Relaxed structures: GdN

Films of GdN with (001) faces were cut to different thicknesses. Each has the bulk's composition, and bare surfaces. The in-plane lattice was held at the bulk's, and all atoms relaxed.

The (001) surface of GdN (Fm-3m), 5.0 Å film, spin-polarized, relaxed in PBE (VASP):
4
Lattice="3.5249 0 0 0 3.5249 0 0 0 15.4925" pbc="T T F"
Gd 1.762 1.762 6.557
N 0 0 6.67
N 1.762 1.762 8.823
Gd 0 0 8.936

The (001) surface of GdN (Fm-3m), 10.0 Å film, spin-polarized, relaxed in PBE (VASP):
8
Lattice="3.5249 0 0 0 3.5249 0 0 0 20.4775" pbc="T T F"
N 0 0 6.635
Gd 1.762 1.762 6.559
N 1.762 1.762 8.936
Gd 0 0 8.987
N 0 0 11.542
Gd 1.762 1.762 11.49
N 1.762 1.762 13.842
Gd 0 0 13.918

The (001) surface of GdN (Fm-3m), 15.0 Å film, spin-polarized, relaxed in PBE (VASP):
12
Lattice="3.5249 0 0 0 3.5249 0 0 0 25.4625" pbc="T T F"
N 0 0 6.63
Gd 1.762 1.762 6.559
N 1.762 1.762 8.945
Gd 0 0 8.988
N 0 0 11.502
Gd 1.762 1.762 11.487
Gd 0 0 13.976
N 1.762 1.762 13.96
N 0 0 16.518
Gd 1.762 1.762 16.475
N 1.762 1.762 18.833
Gd 0 0 18.903

The (001) surface of GdN (Fm-3m), 19.9 Å film, spin-polarized, relaxed in PBE (VASP):
16
Lattice="3.5249 0 0 0 3.5249 0 0 0 30.4474" pbc="T T F"
N 0 0 6.628
Gd 1.762 1.762 6.559
N 1.762 1.762 8.943
Gd 0 0 8.989
N 0 0 11.495
Gd 1.762 1.762 11.488
Gd 0 0 13.978
N 1.762 1.762 13.971
N 0 0 16.477
Gd 1.762 1.762 16.469
Gd 0 0 18.96
N 1.762 1.762 18.952
N 0 0 21.504
Gd 1.762 1.762 21.459
N 1.762 1.762 23.819
Gd 0 0 23.889
